Computed properties of GeC2P4 (Pn-3m)

This crystal was built from SiC2N4 (Pn-3m) by replacing Si by Ge, then replacing N by P.

r2SCAN: meta-GGA DFT (VASP), gave the structure
PET-OMat-S: machine-learned potential, relaxed for itself

Computing times, on virtual CPUs of a shared Intel Xeon server
Method | k-points | One run
r2SCAN (VASP) | 4×4×4 | not given
r2SCAN (GPAW) | 4×4×4 | 39 min on 8 CPUs
LAK (VASP) | 4×4×4 | not given
HSE06 (VASP) | 2×2×2 | not given
HSE12s (VASP) | 2×2×2 | not given
PET-OMat-S | n/a | under 1 s on 1 CPU
One run is the wall time to compute the 14-atom cell from scratch, at fixed geometry with those k-points, plus any analysis of its bands, orbitals and charges, which differs between methods.

A machine-learned potential finds that this structure, once disturbed, distorts and gains at least 623 meV per atom. The formation energy's elemental references include diamond-cubic C and orthorhombic P. The density of states is a broadened average over interpolated bands, and can be 20% or more from the value at the Fermi level itself.

Formation energy (eV/atom): r2SCAN gives 1.447, PET-OMat-S gives 1.335
Volume per atom (Å³): r2SCAN gives 64.80, PET-OMat-S gives 66.86
Density of states within 0.4 eV of E_F (states/eV per atom): r2SCAN gives 0.90

It has no band gap in r2SCAN, and the states at the Fermi level are mainly P p.

At 0 K, PET-OMat-S finds it unstable, with imaginary vibration at the zone centre (down to 217i cm⁻¹). In r2SCAN it is unstable against its elements.

The crystal is cubic (Pn-3m). Its primitive cell in POSCAR format:
GeC2P4
1.0
9.6806 0 0
0 9.6806 0
0 0 9.6806
C P Ge
4 8 2
Direct
0.75 0.75 0.75
0.75 0.25 0.25
0.25 0.25 0.75
0.25 0.75 0.25
0.8465 0.8465 0.8465
0.6535 0.6535 0.6535
0.6535 0.3465 0.3465
0.8465 0.1535 0.1535
0.1535 0.1535 0.8465
0.3465 0.3465 0.6535
0.3465 0.6535 0.3465
0.1535 0.8465 0.1535
0 0 0
0.5 0.5 0.5